Relaxed structures: KLiNb2O6

Hydrostatic pressure was applied to KLiNb2O6. The atoms and the lattice relaxed at each pressure.

KLiNb2O6 (R32), unstable to distortion according to a learned potential, relaxed in MS2 (VASP):
{"group": "R32", "cell": {"a": 5.48, "c": 13.795}, "sites": [["K", "3b", 0, 0, 0.5], ["Li", "3a", 0, 0, 0], ["Nb", "6c", 0, 0, 0.2512], ["O", "9d", 0, 0.588, 0], ["O", "9e", 0, 0.4697, 0.5]]}

KLiNb2O6 (R32), at 3 GPa, relaxed in PBEsol (VASP):
{"group": "R32", "cell": {"a": 5.428, "c": 13.684}, "sites": [["K", "3b", 0, 0, 0.5], ["Li", "3a", 0, 0, 0], ["Nb", "6c", 0, 0, 0.2516], ["O", "9d", 0, 0.595, 0], ["O", "9e", 0, 0.4658, 0.5]]}

KLiNb2O6 (R32), at 3 GPa, relaxed in PBE (SIESTA):
{"group": "R32", "cell": {"a": 5.492, "c": 13.806}, "sites": [["K", "3b", 0, 0, 0.5], ["Li", "3a", 0, 0, 0], ["Nb", "6c", 0, 0, 0.2514], ["O", "9d", 0, 0.5924, 0], ["O", "9e", 0, 0.4652, 0.5]]}

KLiNb2O6 (R32), at 6 GPa, relaxed in PBEsol (VASP):
{"group": "R32", "cell": {"a": 5.387, "c": 13.621}, "sites": [["K", "3b", 0, 0, 0.5], ["Li", "3a", 0, 0, 0], ["Nb", "6c", 0, 0, 0.252], ["O", "9d", 0, 0.6023, 0], ["O", "9e", 0, 0.464, 0.5]]}

KLiNb2O6 (R32), at 6 GPa, relaxed in PBE (SIESTA):
{"group": "R32", "cell": {"a": 5.45, "c": 13.737}, "sites": [["K", "3b", 0, 0, 0.5], ["Li", "3a", 0, 0, 0], ["Nb", "6c", 0, 0, 0.2518], ["O", "9d", 0, 0.5999, 0], ["O", "9e", 0, 0.4629, 0.5]]}

KLiNb2O6 (R32), at 12 GPa, relaxed in PBEsol (VASP):
{"group": "R32", "cell": {"a": 5.319, "c": 13.499}, "sites": [["K", "3b", 0, 0, 0.5], ["Li", "3a", 0, 0, 0], ["Nb", "6c", 0, 0, 0.2526], ["O", "9d", 0, 0.6131, 0], ["O", "9e", 0, 0.4612, 0.5]]}

KLiNb2O6 (R32), at 12 GPa, relaxed in MS2 (VASP):
{"group": "R32", "cell": {"a": 5.322, "c": 13.561}, "sites": [["K", "3b", 0, 0, 0.5], ["Li", "3a", 0, 0, 0], ["Nb", "6c", 0, 0, 0.2526], ["O", "9d", 0, 0.615, 0], ["O", "9e", 0, 0.4639, 0.5]]}

KLiNb2O6 (R32), at 12 GPa, relaxed in PBE (SIESTA):
{"group": "R32", "cell": {"a": 5.379, "c": 13.605}, "sites": [["K", "3b", 0, 0, 0.5], ["Li", "3a", 0, 0, 0], ["Nb", "6c", 0, 0, 0.2525], ["O", "9d", 0, 0.6111, 0], ["O", "9e", 0, 0.4597, 0.5]]}
